Relaxed structures: Na5MnO4

In Na5MnO4, the spins of the Mn atoms were started parallel, alternating in sign from one plane of Mn to the next, or absent. Indices refer to the conventional cell of the ordered crystal (Pmn21). The atoms, the lattice and the sizes of the moments relaxed in each state.

Na5MnO4 (Pmn21), spins ferromagnetic, relaxed in PBE (VASP):
{"group": "Pmn2_1", "cell": {"a": 7.835, "b": 6.051, "c": 5.864}, "sites": [["Mn", "2a", 0, 0.8262, 0.9951], ["Na", "2a", 0, 0.3202, 0.7402], ["Na", "4b", 0.1787, 0.9288, 0.435], ["Na", "4b", 0.1985, 0.3936, 0.2468], ["O", "2a", 0, 0.1226, 0.115], ["O", "2a", 0, 0.7146, 0.6926], ["O", "4b", 0.2235, 0.7428, 0.0931]]}

Na5MnO4 (Pmn21), spins alternating (001) planes, relaxed in PBE (VASP):
{"group": "Pmn2_1", "cell": {"a": 7.835, "b": 6.052, "c": 5.86}, "sites": [["Mn", "2a", 0, 0.1736, 0.0053], ["Na", "2a", 0, 0.68, 0.2601], ["Na", "4b", 0.1785, 0.0713, 0.5648], ["Na", "4b", 0.1984, 0.6062, 0.7532], ["O", "2a", 0, 0.286, 0.3075], ["O", "2a", 0, 0.8776, 0.8846], ["O", "4b", 0.2233, 0.2569, 0.907]]}

Na5MnO4 (Pmn21), no spin, relaxed in PBE (VASP):
{"group": "Pmn2_1", "cell": {"a": 7.708, "b": 6.082, "c": 5.939}, "sites": [["Mn", "2a", 0, 0.8176, 0.9955], ["Na", "2a", 0, 0.3138, 0.7447], ["Na", "4b", 0.1828, 0.9289, 0.4331], ["Na", "4b", 0.1963, 0.3911, 0.246], ["O", "2a", 0, 0.1086, 0.1014], ["O", "2a", 0, 0.7329, 0.7032], ["O", "4b", 0.2185, 0.7366, 0.0948]]}
